Relaxed structures: YPt2Si2

One point defect at a time was put into YPt2Si2: Si vacancy (4-fold site); Si-on-Pt antisite (4-fold site); Pt vacancy (5-fold site). The perfect cell has 30 atoms. Its lattice was held, and the atoms relaxed.

A neutral Si vacancy (4-fold site) in YPt2Si2 (P4/nmm), 30-atom cell, relaxed in PBEsol (VASP):
{"group": "C222", "cell": {"a": 5.863, "b": 17.588, "c": 9.826}, "sites": [["Pt", "2a", 0, 0, 0], ["Pt", "2b", 0, 0.5, 0], ["Pt", "4g", 0, 0.1639, 0], ["Pt", "4g", 0, 0.3325, 0], ["Pt", "4k", 0.25, 0.25, 0.3762], ["Pt", "8l", 0.2388, 0.4204, 0.6211], ["Si", "2d", 0, 0, 0.5], ["Si", "4h", 0, 0.1647, 0.5], ["Si", "4h", 0, 0.3349, 0.5], ["Si", "4k", 0.25, 0.25, 0.1351], ["Si", "8l", 0.246, 0.4172, 0.8617], ["Y", "4k", 0.25, 0.25, 0.7443], ["Y", "8l", 0.2453, 0.0829, 0.256]]}

A neutral Si-on-Pt antisite (4-fold site) in YPt2Si2 (P4/nmm), 30-atom cell, relaxed in PBEsol (VASP):
{"group": "C222", "cell": {"a": 5.863, "b": 17.588, "c": 9.826}, "sites": [["Pt", "2b", 0, 0.5, 0], ["Pt", "4g", 0, 0.1636, 0], ["Pt", "4g", 0, 0.3318, 0], ["Pt", "4k", 0.25, 0.25, 0.3758], ["Pt", "8l", 0.2491, 0.083, 0.6241], ["Si", "2a", 0, 0, 0], ["Si", "2c", 0, 0.5, 0.5], ["Si", "2d", 0, 0, 0.5], ["Si", "4h", 0, 0.1667, 0.5], ["Si", "4h", 0, 0.3336, 0.5], ["Si", "4k", 0.25, 0.25, 0.1347], ["Si", "8l", 0.2424, 0.4149, 0.8633], ["Y", "4k", 0.25, 0.25, 0.7466], ["Y", "8l", 0.2488, 0.0823, 0.2529]]}

A neutral Pt vacancy (5-fold site) in YPt2Si2 (P4/nmm), 30-atom cell, relaxed in PBEsol (VASP):
{"group": "Cmm2", "cell": {"a": 5.863, "b": 17.588, "c": 9.826}, "sites": [["Pt", "2b", 0, 0.5, 0.3784], ["Pt", "4c", 0.25, 0.25, 0.9997], ["Pt", "4e", 0, 0.1634, 0.3776], ["Pt", "4e", 0, 0.3389, 0.6164], ["Pt", "8f", 0.2496, 0.0827, 0.9961], ["Si", "2a", 0, 0, 0.8505], ["Si", "2b", 0, 0.5, 0.1349], ["Si", "4c", 0.25, 0.25, 0.4979], ["Si", "4e", 0, 0.1664, 0.1352], ["Si", "4e", 0, 0.3321, 0.8616], ["Si", "8f", 0.219, 0.0725, 0.515], ["Y", "2a", 0, 0, 0.2475], ["Y", "2b", 0, 0.5, 0.7454], ["Y", "4e", 0, 0.1676, 0.7427], ["Y", "4e", 0, 0.3337, 0.256]]}
